Relaxed structures from a DFT study of interstitial Ta in BAs (F-43m)

They can include metastable forms and reference structures, such as a clean host or a free molecule. Learned potentials proposed many of the starting structures, and made any amorphous part.

A periodic cell (As27B27Ta, charge +3), relaxed in r2SCAN with forces of up to 0.15 eV/Å left:
55
Lattice="-7.1767 0 7.1767 0 7.1767 7.1767 -7.1767 7.1767 0" pbc="T T T"
B -2.357 2.36 0.044
B -4.8 4.793 0.045
B -7.167 7.166 0.039
B -4.772 2.382 2.417
B -7.131 4.795 2.385
B -2.384 4.769 2.417
B -4.795 7.137 2.389
B -9.539 7.189 2.39
B -7.198 9.536 2.388
As -3.578 3.576 3.599
As -5.962 5.963 3.604
As -8.37 8.367 3.604
B -7.138 2.35 4.847
B -9.463 4.84 4.825
B -4.768 4.765 4.797
B -2.352 7.137 4.845
B -11.979 7.188 4.846
B -7.167 7.165 4.767
B -4.86 9.478 4.826
B -9.564 9.563 4.796
B -7.193 11.978 4.849
As -5.966 3.577 5.99
As -8.323 6.017 6.043
As -3.578 5.96 5.989
As -6.014 8.314 6.043
As -10.751 8.367 5.988
As -8.365 10.748 5.989
B -4.81 2.345 7.148
B -2.343 4.806 7.147
B -7.157 4.751 7.197
B -9.583 7.176 7.201
B -4.75 7.154 7.197
B -7.176 9.576 7.2
As -10.756 10.757 8.14
As -8.366 3.587 8.394
As -10.746 5.962 8.395
As -5.993 5.995 8.375
As -8.34 8.333 8.379
As -13.148 8.361 8.391
As -3.586 8.366 8.394
As -5.966 10.742 8.394
As -8.359 13.144 8.391
B -4.767 4.746 9.44
B -9.553 9.586 9.458
B -7.165 7.163 9.614
As -8.366 5.961 10.781
As -10.791 8.172 10.832
As -5.965 8.366 10.781
As -13.33 10.725 10.827
Ta -10.749 10.75 10.761
As -8.168 10.787 10.825
As -10.73 13.322 10.824
As -8.357 8.355 13.186
As -13.153 13.151 13.189
As -10.756 10.753 13.322

A periodic cell (As27B27Ta, charge +3, net moment 2 μB), relaxed in r2SCAN with forces of up to 0.12 eV/Å left:
55
Lattice="-7.1767 0 7.1767 0 7.1767 7.1767 -7.1767 7.1767 0" pbc="T T T"
B -2.365 2.366 0.025
B -4.811 4.807 0.025
B -7.177 7.175 0.018
B -2.36 0.034 2.371
B -4.781 2.395 2.399
B -0.038 2.359 2.369
B -7.139 4.814 2.369
B -2.396 4.779 2.4
B -4.817 7.139 2.371
As -3.588 3.587 3.586
As -5.978 5.975 3.594
As -8.376 8.375 3.595
B -4.817 0.029 4.822
B -7.147 2.359 4.823
B -2.398 2.397 4.784
B -4.778 4.776 4.783
B -0.03 4.814 4.823
B -9.476 4.868 4.803
B -2.359 7.144 4.822
B -7.177 7.175 4.765
B -4.877 9.481 4.802
As -5.976 3.59 5.974
As -8.336 6.017 6.036
As -3.59 5.972 5.974
As -6.017 8.333 6.036
As -10.763 8.377 5.974
As -8.377 10.76 5.974
B -4.818 2.36 7.145
B -2.358 4.813 7.145
B -7.168 4.758 7.186
B -9.594 7.184 7.186
B -4.759 7.166 7.186
B -7.185 9.591 7.186
As -10.765 10.763 8.165
As -8.378 3.592 8.378
As -10.761 5.973 8.379
As -6.001 6.003 8.356
As -8.352 8.347 8.356
As -13.16 8.369 8.375
As -3.593 8.377 8.379
As -5.975 10.758 8.378
As -8.37 13.157 8.375
B -4.815 4.798 9.488
B -9.539 9.55 9.489
B -7.176 7.175 9.593
As -8.377 5.972 10.763
As -10.791 8.18 10.786
As -5.976 8.378 10.762
As -13.348 10.74 10.782
Ta -10.765 10.763 10.769
As -8.182 10.786 10.782
As -10.738 13.346 10.786
As -8.366 8.363 13.165
As -13.164 13.163 13.165
As -10.764 10.764 13.321

A periodic cell (As27B27Ta, charge +1), relaxed in r2SCAN with forces of up to 0.18 eV/Å left:
55
Lattice="-7.1767 0 7.1767 0 7.1767 7.1767 -7.1767 7.1767 0" pbc="T T T"
B -2.357 2.367 0.034
B -4.785 4.789 0.03
B -0.041 2.325 2.362
B -4.767 2.386 2.418
B -7.146 4.801 2.404
B -2.383 4.77 2.409
B -4.827 7.107 2.356
B -9.525 7.181 2.405
As -3.575 3.579 3.604
As -5.98 5.975 3.608
As -8.356 8.351 3.608
B -4.886 9.432 4.708
B -7.149 2.371 4.829
B -4.775 4.771 4.801
B -2.373 7.135 4.814
B -11.955 7.177 4.824
B -7.131 7.201 4.815
B -9.56 9.556 4.801
B -7.193 11.957 4.815
B -9.398 4.913 4.934
As -5.974 3.578 5.993
As -3.579 5.968 5.992
As -10.754 8.358 5.991
As -8.363 10.751 5.994
As -8.273 6.061 6.093
As -5.958 8.38 6.051
B -4.821 2.333 7.138
B -7.136 4.773 7.226
B -9.56 7.197 7.227
B -4.745 7.163 7.214
B -7.171 9.586 7.218
B -9.548 11.961 7.162
B -7.183 14.321 7.175
As -10.789 10.725 8.169
As -8.359 3.575 8.383
As -10.754 5.967 8.381
As -5.957 5.984 8.405
As -13.171 8.334 8.354
As -8.354 8.375 8.41
As -3.568 8.369 8.4
As -5.96 10.76 8.399
As -8.37 13.134 8.384
B -4.88 4.636 9.467
B -9.683 9.474 9.483
B -7.161 7.172 9.611
As -13.35 10.701 10.742
As -8.364 5.967 10.779
As -10.822 8.151 10.751
As -5.961 8.368 10.785
Ta -10.733 10.775 10.782
As -8.204 10.872 10.886
As -10.629 13.293 10.884
As -8.373 8.358 13.156
As -13.145 13.131 13.155
As -10.648 10.85 13.303

A periodic cell (As27B27Ta, charge +1, net moment 2 μB), relaxed in r2SCAN with forces of up to 0.13 eV/Å left:
55
Lattice="-7.1767 0 7.1767 0 7.1767 7.1767 -7.1767 7.1767 0" pbc="T T T"
B -2.37 2.373 0.03
B -4.807 4.802 0.031
B -7.178 7.173 0.008
B -2.367 0.027 2.375
B -4.781 2.394 2.402
B -0.033 2.362 2.372
B -7.148 4.809 2.375
B -2.395 4.78 2.402
B -4.811 7.147 2.375
As -3.588 3.586 3.59
As -5.98 5.979 3.586
As -8.373 8.369 3.586
B -4.803 0.023 4.82
B -7.154 2.374 4.82
B -4.783 4.78 4.786
B -0.024 4.8 4.819
B -9.489 4.864 4.832
B -7.175 7.175 4.774
B -2.374 7.152 4.818
B -4.865 9.498 4.824
B -9.571 9.568 4.787
As -5.981 3.588 5.979
As -8.337 6.01 6.021
As -3.588 5.978 5.978
As -6.009 8.341 6.016
As -10.765 8.371 5.979
As -8.372 10.762 5.978
B -4.814 2.361 7.137
B -2.365 4.808 7.139
B -7.166 4.772 7.195
B -9.582 7.182 7.192
B -4.768 7.169 7.191
B -7.182 9.581 7.191
As -10.765 10.756 8.156
As -8.373 3.587 8.376
As -10.766 5.976 8.377
As -5.988 5.993 8.373
As -13.161 8.369 8.367
As -8.359 8.358 8.371
As -3.586 8.375 8.376
As -5.98 10.763 8.377
As -8.372 13.156 8.367
B -4.808 4.766 9.47
B -9.561 9.563 9.469
B -7.175 7.175 9.597
Ta -10.768 10.768 10.744
As -8.375 5.976 10.771
As -10.795 8.202 10.78
As -5.978 8.375 10.772
As -13.336 10.729 10.777
As -8.202 10.798 10.786
As -10.72 13.33 10.798
As -8.373 8.372 13.16
As -13.157 13.154 13.159
As -10.763 10.767 13.312

A periodic cell (As27B27Ta, charge -1), relaxed in r2SCAN with forces of up to 0.15 eV/Å left:
55
Lattice="-7.1767 0 7.1767 0 7.1767 7.1767 -7.1767 7.1767 0" pbc="T T T"
B -2.371 2.371 0.031
B -4.803 4.8 0.029
B -2.36 0.028 2.377
B -4.782 2.393 2.4
B -0.024 2.362 2.378
B -7.153 4.811 2.378
B -2.394 4.78 2.4
B -4.817 7.144 2.376
As -3.588 3.586 3.593
As -5.988 5.983 3.583
As -8.367 8.367 3.582
B -4.793 0.019 4.809
B -7.16 2.382 4.805
B -9.507 4.838 4.848
B -4.786 4.784 4.789
B -0.017 4.79 4.807
B -7.176 7.176 4.784
B -2.383 7.155 4.807
B -4.835 9.502 4.847
B -9.567 9.566 4.79
As -5.986 3.582 5.981
As -8.353 5.997 6.005
As -3.586 5.983 5.982
As -10.768 8.367 5.984
As -6.001 8.358 6.005
As -8.37 10.768 5.983
B -4.806 2.371 7.151
B -7.173 4.771 7.194
B -2.374 4.804 7.152
B -9.577 7.179 7.195
B -4.776 7.173 7.193
B -7.181 9.579 7.195
As -10.762 10.759 8.195
As -8.371 3.575 8.374
As -10.776 5.979 8.372
As -5.98 5.977 8.377
As -13.161 8.367 8.36
As -8.371 8.372 8.38
As -3.577 8.37 8.373
As -5.982 10.774 8.373
As -8.369 13.159 8.361
B -4.808 4.818 9.529
B -9.556 9.538 9.511
B -7.175 7.174 9.589
As -10.797 8.203 10.75
As -13.318 10.742 10.742
As -8.213 10.793 10.749
As -10.739 13.323 10.746
As -8.371 5.979 10.776
As -5.981 8.37 10.776
Ta -10.765 10.762 10.753
As -8.379 8.376 13.151
As -13.15 13.148 13.151
As -10.76 10.762 13.327
B -7.176 7.174 14.35

A periodic cell (As27B27Ta, charge +5), relaxed in r2SCAN with forces of up to 0.12 eV/Å left:
55
Lattice="-7.1767 0 7.1767 0 7.1767 7.1767 -7.1767 7.1767 0" pbc="T T T"
B -2.381 2.356 0.037
B -4.844 4.82 0.037
B -7.199 7.177 0.042
B -2.39 0.034 2.372
B -0.062 2.373 2.364
B -7.162 4.807 2.365
B -2.418 4.781 2.396
B -4.83 7.142 2.37
As -3.612 3.589 3.579
As -5.991 5.966 3.591
As -8.408 8.389 3.592
B -7.198 7.178 4.729
B -4.856 0.034 4.84
B -7.171 2.346 4.838
B -2.425 2.403 4.776
B -9.532 4.826 4.818
B -4.799 4.773 4.776
B -0.053 4.83 4.837
B -2.368 7.142 4.84
B -4.865 9.524 4.823
As -5.998 3.597 5.964
As -8.358 6.022 6.01
As -3.62 5.966 5.97
As -6.04 8.332 6.012
As -10.78 8.386 5.969
As -8.402 10.756 5.964
B -4.846 2.363 7.145
B -2.376 4.814 7.145
B -7.199 4.756 7.165
B -9.622 7.178 7.167
B -4.778 7.173 7.168
B -7.201 9.597 7.166
As -10.788 10.765 8.165
As -6.048 6.026 8.328
As -8.353 8.326 8.327
As -8.404 3.603 8.375
As -10.776 5.974 8.379
As -13.179 8.376 8.389
As -3.624 8.377 8.381
As -5.998 10.75 8.376
As -8.397 13.155 8.388
B -4.859 4.828 9.49
B -9.539 9.527 9.49
B -7.2 7.176 9.592
B -4.805 9.572 9.573
As -8.403 5.971 10.757
As -10.768 8.169 10.774
As -5.997 8.382 10.757
As -8.193 10.745 10.765
As -13.383 10.787 10.765
Ta -10.79 10.763 10.777
As -10.807 13.36 10.775
As -8.382 8.356 13.188
As -13.195 13.173 13.188
As -10.788 10.765 13.375

A periodic cell (As27B27Ta, net moment 1 μB), relaxed in r2SCAN with forces of up to 0.11 eV/Å left:
55
Lattice="-7.1767 0 7.1767 0 7.1767 7.1767 -7.1767 7.1767 0" pbc="T T T"
B -2.362 2.372 0.034
B -4.786 4.79 0.035
B -0.039 2.334 2.368
B -4.769 2.384 2.415
B -7.149 4.801 2.406
B -2.385 4.769 2.411
B -4.82 7.112 2.365
B -9.527 7.182 2.407
As -3.575 3.578 3.606
As -5.979 5.973 3.603
As -8.357 8.35 3.604
B -4.881 9.443 4.721
B -7.152 2.377 4.824
B -4.776 4.771 4.802
B -2.374 7.139 4.815
B -11.954 7.179 4.824
B -7.131 7.198 4.815
B -9.559 9.554 4.802
B -7.191 11.955 4.817
B -9.419 4.906 4.926
As -5.975 3.576 5.995
As -3.575 5.968 5.995
As -10.753 8.354 5.995
As -5.96 8.373 6.036
As -8.362 10.753 5.996
As -8.278 6.045 6.077
B -4.812 2.339 7.142
B -7.137 4.774 7.23
B -9.554 7.189 7.227
B -4.75 7.163 7.212
B -7.167 9.58 7.214
B -9.546 11.96 7.165
B -7.181 14.326 7.177
As -10.785 10.723 8.184
As -8.362 3.572 8.383
As -10.759 5.967 8.382
As -5.955 5.979 8.407
As -13.165 8.341 8.36
As -8.352 8.375 8.407
As -3.566 8.364 8.394
As -5.967 10.764 8.394
As -8.368 13.138 8.382
B -4.872 4.659 9.481
B -9.659 9.47 9.491
B -7.159 7.171 9.612
As -10.804 8.162 10.74
As -13.344 10.706 10.741
As -8.362 5.967 10.782
As -5.963 8.367 10.79
Ta -10.761 10.753 10.768
As -8.218 10.857 10.857
As -10.639 13.29 10.871
As -8.375 8.364 13.157
As -13.144 13.132 13.158
As -10.65 10.86 13.314

A periodic cell (As27B27Ta, charge +2, net moment 1 μB), relaxed in r2SCAN with forces of up to 0.17 eV/Å left:
55
Lattice="-7.1767 0 7.1767 0 7.1767 7.1767 -7.1767 7.1767 0" pbc="T T T"
B -2.36 2.363 0.034
B -4.795 4.788 0.034
B -7.165 7.165 0.023
B -4.77 2.383 2.415
B -7.13 4.804 2.385
B -2.385 4.769 2.415
B -4.805 7.135 2.387
B -9.526 7.194 2.387
B -7.199 9.526 2.387
As -3.577 3.576 3.601
As -5.969 5.969 3.607
As -8.362 8.36 3.607
B -7.138 2.357 4.834
B -4.769 4.768 4.8
B -9.444 4.869 4.816
B -2.359 7.139 4.83
B -11.973 7.188 4.83
B -7.167 7.163 4.792
B -4.887 9.451 4.824
B -9.562 9.561 4.799
B -7.192 11.97 4.834
As -5.968 3.577 5.991
As -3.576 5.966 5.989
As -10.755 8.363 5.989
As -8.363 10.75 5.991
As -8.325 6.008 6.062
As -6.012 8.317 6.065
B -4.808 2.347 7.149
B -2.346 4.806 7.148
B -7.152 4.753 7.211
B -4.752 7.148 7.211
B -9.581 7.179 7.211
B -7.181 9.575 7.212
As -10.755 10.756 8.147
As -8.366 3.579 8.393
As -10.753 5.962 8.393
As -5.98 5.981 8.391
As -8.353 8.347 8.393
As -13.15 8.358 8.382
As -3.579 8.366 8.393
As -5.965 10.749 8.392
As -8.356 13.147 8.381
B -4.77 4.746 9.467
B -9.554 9.588 9.472
B -7.166 7.164 9.612
As -8.366 5.962 10.781
As -10.818 8.178 10.83
As -5.965 8.366 10.78
As -13.33 10.697 10.824
Ta -10.756 10.748 10.762
As -8.172 10.808 10.82
As -10.695 13.325 10.823
As -8.359 8.358 13.17
As -13.149 13.147 13.171
As -10.757 10.75 13.297

A periodic cell (As27B27Ta, charge +2, net moment 3 μB), relaxed in r2SCAN with forces of up to 0.11 eV/Å left:
55
Lattice="-7.1767 0 7.1767 0 7.1767 7.1767 -7.1767 7.1767 0" pbc="T T T"
B -7.165 7.164 0.03
B -2.352 2.351 0.053
B -4.803 4.8 0.053
B -4.771 2.383 2.415
B -7.135 4.798 2.387
B -2.384 4.768 2.415
B -4.801 7.13 2.388
B -9.53 7.197 2.388
B -7.197 9.529 2.387
As -3.577 3.575 3.602
As -5.967 5.964 3.602
As -8.364 8.364 3.602
B -7.138 2.351 4.837
B -4.77 4.767 4.799
B -2.352 7.133 4.838
B -11.979 7.195 4.838
B -7.166 7.164 4.779
B -9.561 9.56 4.799
B -7.193 11.976 4.837
B -9.499 4.831 4.853
B -4.832 9.498 4.852
As -5.967 3.577 5.99
As -8.332 5.997 6.021
As -3.58 5.963 5.992
As -5.999 8.332 6.02
As -10.751 8.365 5.992
As -8.365 10.751 5.99
B -7.165 4.753 7.195
B -9.575 7.164 7.195
B -4.756 7.164 7.195
B -11.978 9.53 7.165
B -7.166 9.575 7.195
B -9.53 11.974 7.165
As -10.754 10.752 8.207
As -8.364 3.577 8.391
As -10.753 5.965 8.391
As -5.995 5.993 8.36
As -8.336 8.335 8.36
As -13.147 8.358 8.389
As -3.578 8.363 8.391
As -5.968 10.751 8.391
As -8.361 13.146 8.389
B -4.821 4.823 9.517
B -9.51 9.505 9.517
B -7.166 7.164 9.606
As -8.365 5.963 10.78
As -10.754 8.178 10.775
As -5.967 8.364 10.78
As -13.324 10.753 10.773
Ta -10.753 10.753 10.78
As -8.185 10.751 10.773
As -10.754 13.326 10.775
As -8.358 8.356 13.181
As -13.149 13.148 13.181
As -10.754 10.753 13.363

A periodic cell (As27B27Ta, charge +4, net moment 1 μB), relaxed in r2SCAN with forces of up to 0.24 eV/Å left:
55
Lattice="-7.1767 0 7.1767 0 7.1767 7.1767 -7.1767 7.1767 0" pbc="T T T"
B -2.35 2.352 0.049
B -4.804 4.8 0.049
B -7.165 7.164 0.046
B -4.771 2.383 2.415
B -0.025 2.356 2.382
B -7.128 4.796 2.381
B -2.384 4.769 2.415
B -4.797 7.132 2.385
B -9.535 7.196 2.385
As -3.577 3.576 3.598
As -5.959 5.958 3.607
As -8.372 8.37 3.606
B -9.481 4.83 4.825
B -4.766 4.763 4.795
B -2.344 7.134 4.85
B -11.988 7.194 4.85
B -7.166 7.164 4.758
B -4.849 9.493 4.827
B -9.565 9.565 4.795
B -7.136 2.343 4.85
B -7.194 11.985 4.85
As -5.964 3.581 5.986
As -8.323 6.011 6.035
As -3.583 5.957 5.988
As -6.01 8.317 6.036
As -10.749 8.371 5.987
As -8.367 10.746 5.986
B -4.81 2.348 7.156
B -7.16 4.748 7.19
B -9.584 7.17 7.191
B -4.747 7.157 7.191
B -7.172 9.58 7.191
B -9.521 11.98 7.156
As -10.755 10.754 8.17
As -8.366 3.589 8.393
As -10.743 5.961 8.394
As -6.002 6.005 8.362
As -8.33 8.324 8.363
As -13.146 8.361 8.396
As -3.588 8.367 8.394
As -5.965 10.739 8.392
As -8.361 13.143 8.395
B -4.801 4.783 9.482
B -9.53 9.545 9.486
B -7.166 7.164 9.612
As -8.367 5.96 10.778
As -10.759 8.166 10.804
As -5.964 8.368 10.778
As -13.341 10.748 10.8
Ta -10.756 10.751 10.779
As -8.164 10.758 10.799
As -10.751 13.338 10.802
As -8.352 8.349 13.194
As -13.156 13.155 13.194
As -10.754 10.752 13.358

A periodic cell (As27B27Ta, charge -1), relaxed in r2SCAN with forces of up to 0.14 eV/Å left:
55
Lattice="-7.1767 0 7.1767 0 7.1767 7.1767 -7.1767 7.1767 0" pbc="T T T"
B -7.181 7.181 0.012
B -0.004 2.4 2.402
B -7.198 4.819 2.422
B -9.547 7.168 2.423
B -4.787 7.183 2.402
B -4.736 2.445 2.508
As -3.561 3.634 3.597
As -5.988 5.989 3.598
As -8.375 8.375 3.597
B -7.192 2.409 4.814
B -4.799 4.793 4.8
B -11.95 7.171 4.815
B -7.187 7.181 4.778
B -2.418 7.187 4.833
B -9.577 9.566 4.795
B -7.184 11.949 4.831
As -5.96 8.411 5.82
As -5.999 3.587 5.975
As -8.379 5.983 5.969
As -3.614 5.989 6.008
As -10.773 8.364 5.975
As -8.384 10.752 6.002
B -7.212 4.741 7.144
B -9.618 7.152 7.147
B -4.705 7.263 7.126
B -7.082 9.694 7.117
B -9.548 2.428 7.183
B -4.795 2.39 7.18
B -11.929 4.823 7.178
B -9.581 11.962 7.205
As -5.986 10.951 8.339
As -8.38 3.604 8.374
As -6.124 5.801 8.415
As -10.757 5.985 8.374
As -8.56 8.245 8.413
Ta -6.025 8.347 8.392
As -13.163 8.377 8.379
As -3.425 8.387 8.361
As -10.775 10.764 8.383
As -8.38 13.163 8.39
B -7.385 6.981 9.511
B -9.548 4.815 9.59
B -9.589 9.561 9.589
B -11.979 11.949 9.59
As -8.397 5.972 10.848
As -10.766 8.383 10.775
As -13.16 10.775 10.777
As -8.372 10.755 10.759
As -10.784 13.167 10.757
As -5.883 8.476 10.935
B -11.935 9.607 11.931
B -9.576 11.964 11.954
As -8.382 8.386 13.166
As -10.76 10.778 13.157
As -13.153 13.159 13.163

A periodic cell (As64B64Ta, charge +1), relaxed in r2SCAN:
129
Lattice="-9.5689 0 9.5689 0 9.5689 9.5689 -9.5689 9.5689 0" pbc="T T T"
B -4.757 4.771 0.021
B -7.188 7.207 0.022
B -0.034 2.36 2.358
B -2.407 4.769 2.375
B -4.79 7.172 2.388
B -7.193 9.557 2.377
As -3.596 3.58 3.58
As -5.986 5.975 3.584
As -8.381 8.365 3.581
As -10.786 10.744 3.572
B -0.093 4.708 4.709
B -7.248 11.871 4.713
B -4.751 0.024 4.773
B -2.404 2.378 4.769
B -4.792 4.775 4.776
B -11.936 7.209 4.773
B -7.184 7.171 4.776
B -2.401 7.163 4.774
B -9.584 9.558 4.77
B -4.795 9.559 4.774
As -5.986 3.583 5.975
As -8.376 5.977 5.976
As -3.598 5.97 5.97
As -10.752 8.388 5.978
As -5.988 8.363 5.971
As -8.405 10.732 5.965
As -13.141 10.778 5.979
As -10.797 13.123 5.965
B -7.305 14.221 7.038
B -7.185 0.022 7.206
B -4.789 2.389 7.172
B -11.939 4.773 7.205
B -7.185 4.776 7.17
B -2.402 4.775 7.164
B -9.572 7.173 7.172
B -4.794 7.165 7.166
B -0.048 7.179 7.178
B -11.928 9.602 7.177
B -7.186 9.558 7.164
B -2.405 9.556 7.167
B -4.781 11.91 7.182
B -9.57 11.96 7.163
B -14.199 7.327 7.322
As -8.382 3.581 8.365
As -10.754 5.98 8.386
As -5.989 5.971 8.363
As -8.376 8.366 8.368
As -3.6 8.361 8.361
As -5.989 10.743 8.374
As -15.551 10.777 8.388
As -10.746 10.783 8.379
As -8.38 13.15 8.382
As -13.162 13.153 8.367
As -10.784 15.54 8.373
As -13.065 8.464 8.467
B -0.015 9.551 9.55
B -2.411 11.947 9.549
B -7.192 2.378 9.556
B -9.585 4.77 9.555
B -4.796 4.774 9.559
B -11.928 7.177 9.603
B -7.186 7.163 9.56
B -2.405 7.166 9.556
B -14.354 9.601 9.602
B -9.561 9.569 9.57
B -4.795 9.556 9.557
B -11.96 11.969 9.57
B -7.169 11.956 9.566
B -9.572 14.362 9.566
As -10.787 3.573 10.741
As -8.407 5.964 10.733
As -5.988 8.372 10.744
As -17.957 10.744 10.743
As -15.565 13.124 10.734
As -13.157 15.541 10.746
As -13.145 5.979 10.774
As -15.551 8.387 10.777
As -10.746 8.378 10.785
As -13.151 10.782 10.783
As -8.368 10.765 10.767
As -3.603 10.752 10.751
As -10.764 13.163 10.766
As -5.982 13.152 10.766
As -8.376 15.548 10.766
As -10.777 17.927 10.751
B -7.251 4.71 11.869
B -4.781 7.181 11.912
B -2.409 9.552 11.944
B -9.568 7.165 11.962
B -11.96 9.569 11.97
B -7.168 9.564 11.957
B -14.367 11.96 11.96
B -9.569 11.962 11.963
B -4.787 11.953 11.954
B -11.966 14.361 11.959
B -7.179 14.35 11.956
B -9.576 16.744 11.954
As -15.606 15.492 12.917
As -10.798 5.965 13.121
As -15.564 10.733 13.125
As -17.983 13.113 13.115
As -13.17 17.927 13.147
As -13.162 8.365 13.153
As -8.38 8.382 13.153
As -10.764 10.766 13.163
As -5.981 10.764 13.154
As -13.154 13.15 13.151
As -8.374 13.157 13.157
As -10.765 15.548 13.154
B -7.309 7.031 14.219
B -14.492 14.229 14.224
B -9.575 9.565 14.364
B -11.966 11.958 14.362
B -7.179 11.955 14.351
B -9.574 14.352 14.352
As -10.786 8.371 15.542
As -13.157 10.745 15.541
As -8.375 10.764 15.549
As -15.611 12.921 15.503
As -10.766 13.153 15.548
As -18.18 15.483 15.495
Ta -15.538 15.559 15.555
As -13.008 15.67 15.665
As -15.424 18.092 15.668
B -9.576 11.954 16.743
As -10.778 10.753 17.926
As -13.173 13.147 17.924
As -17.95 17.926 17.924
As -15.438 15.661 18.086

A periodic cell (As64B64Ta, charge -1), relaxed in r2SCAN with forces of up to 0.19 eV/Å left:
129
Lattice="-9.5689 0 9.5689 0 9.5689 9.5689 -9.5689 9.5689 0" pbc="T T T"
B -7.174 4.79 2.391
B -2.394 4.785 2.396
B -9.563 7.177 2.391
B -9.565 11.958 2.396
As -3.593 3.584 3.588
As -5.982 5.976 3.579
As -8.375 8.368 3.579
As -10.765 10.759 3.587
B -4.793 4.778 4.777
B -7.183 7.167 4.753
B -2.395 7.18 4.792
B -9.573 9.557 4.777
B -11.962 11.957 4.786
B -7.171 11.956 4.794
B -9.571 14.35 4.793
As -5.935 8.408 5.794
As -5.988 3.572 5.959
As -8.37 5.981 5.966
As -3.592 5.967 5.978
As -10.781 8.364 5.957
As -13.16 10.762 5.982
As -8.385 10.76 5.978
As -10.768 13.153 5.99
B -7.211 4.728 7.13
B -9.627 7.14 7.129
B -4.661 7.262 7.087
B -7.098 9.68 7.098
B -7.175 0.001 7.175
B -9.566 2.394 7.175
B -4.789 2.392 7.173
B -11.96 4.788 7.175
B -14.352 7.178 7.175
B 0.001 7.179 7.179
B -11.96 9.564 7.172
B -9.572 11.957 7.188
B -11.964 14.349 7.187
B -7.175 14.353 7.179
As -3.391 8.36 8.341
As -8.387 3.577 8.365
As -6.104 5.786 8.424
As -10.775 5.965 8.366
As -8.567 8.249 8.42
As -13.156 8.372 8.372
Ta -6.002 8.351 8.382
As -15.55 10.765 8.373
As -10.77 10.761 8.378
As -5.983 10.96 8.359
As -13.16 13.152 8.377
As -8.386 13.169 8.38
As -10.754 15.537 8.377
B -7.36 6.989 9.502
B -9.567 0.001 9.567
B -11.938 2.414 9.562
B -7.176 2.395 9.567
B -14.351 4.786 9.567
B -9.57 4.784 9.579
B -16.745 7.178 9.568
B -11.959 7.176 9.566
B -14.352 9.57 9.567
B -9.597 9.561 9.589
B -11.965 11.958 9.566
B -7.204 12.006 9.592
B -14.36 14.323 9.589
B -9.569 14.355 9.567
B -11.916 16.72 9.588
B -4.762 9.619 9.668
As -10.757 3.594 10.768
As -13.156 5.982 10.764
As -8.397 5.955 10.831
As -15.547 8.374 10.762
As -10.773 8.373 10.779
As -17.938 10.765 10.763
As -13.157 10.765 10.767
As -8.372 10.756 10.758
As -3.556 10.793 10.761
As -15.549 13.148 10.78
As -10.768 13.157 10.759
As -5.984 13.17 10.775
As -8.373 15.549 10.763
As -13.169 15.554 10.752
As -10.751 17.937 10.775
As -5.91 8.446 10.935
B -9.566 11.959 11.95
B -11.967 14.361 11.948
B -14.35 7.182 11.96
B -9.587 7.18 11.989
B -16.74 9.571 11.96
B -11.956 9.568 11.956
B -7.196 9.587 11.993
B -14.353 11.967 11.956
B -4.787 11.963 11.959
B -16.743 14.334 11.991
B -14.335 16.728 11.994
B -11.958 19.133 11.959
As -13.137 8.382 13.14
As -15.539 10.785 13.139
As -10.769 15.552 13.148
As -10.774 5.983 13.171
As -8.382 8.378 13.167
As -10.76 10.767 13.152
As -5.989 10.772 13.162
As -17.938 13.144 13.174
As -13.156 13.165 13.151
As -8.371 13.156 13.15
As -15.544 15.539 13.167
As -13.151 17.934 13.162
B -14.306 9.616 14.291
B -4.786 9.567 14.349
B -11.952 11.973 14.345
B -7.175 11.959 14.348
B -9.566 14.358 14.34
B -11.966 16.747 14.346
B -7.176 7.177 14.353
B -9.563 9.572 14.353
B -14.35 14.359 14.354
As -10.753 8.384 15.542
As -13.139 10.781 15.542
As -8.37 10.768 15.549
As -15.538 13.168 15.543
As -10.758 13.164 15.546
As -13.154 15.552 15.547
As -15.549 17.941 15.549
As -17.94 15.551 15.552
B -11.911 9.613 16.725
B -14.308 12.01 16.727
As -10.745 10.787 17.936
As -13.133 13.176 17.936
As -15.547 15.552 17.94
As -17.939 17.943 17.941
